MoRu2Co3 (P3m1)

The starting structure is that of Ru (P6_3/mmc), with 1/2 of the Ru replaced by Co and 1/6 of the Ru replaced by Mo in one ordered arrangement.

How was it computed?
VASP relaxed the cell in PBEsol, with PBE PAW potentials (Co, Mo_sv, Ru_pv), a 450 eV cutoff, Gaussian smearing of 0.1 eV. A copy was also relaxed with the machine-learned potential MACE-MPA-0.

Computing times, on virtual CPUs of a shared server
Method | k-points | One run
PBEsol (VASP) | 15×15×3 | 3.1 min on 4 CPUs
MACE-MPA-0 | n/a | under 1 s on 1 CPU
One run is the wall time to compute the 6-atom cell from scratch, at fixed geometry with those k-points, plus any analysis of its bands, orbitals and charges, which differs between methods.

The density of states is a broadened average over interpolated bands, and can be 20% or more from the value at the Fermi level itself. The spins were started parallel, and another order may lie lower. The k-mesh alone can make changes of about 3% in the density of states, so its trend here is hardly resolved.

Where are the atoms?
The crystal is trigonal (P3m1). Its primitive cell in extended XYZ format, in Å:
6
Lattice="2.6358 0 0 -1.3179 2.2827 0 0 0 12.2154" pbc="T T T"
Co 1.318 0.761 1.165
Co 0 0 3.05
Co 0 0 7.033
Mo 0 0 11.288
Ru 1.318 0.761 5.041
Ru 1.318 0.761 9.07

What does the calculation predict?
Property | PBEsol | MACE-MPA-0
Formation energy (eV/atom) | 0.171 | 0.157
Spin moment per atom (μB) | 0.51 | n/a
Volume per atom (Å³) | 12.25 | 12.85
Bulk modulus (GPa) | n/a | 235
Density of states at E_F (states/eV per atom) | 1.16 | n/a

It has no band gap in PBEsol, and the states at the Fermi level are mainly Co d and Ru d.

What is known of its stability?
At 0 K, MACE-MPA-0 finds no imaginary vibration at the zone centre. In PBEsol it is unstable against its elements.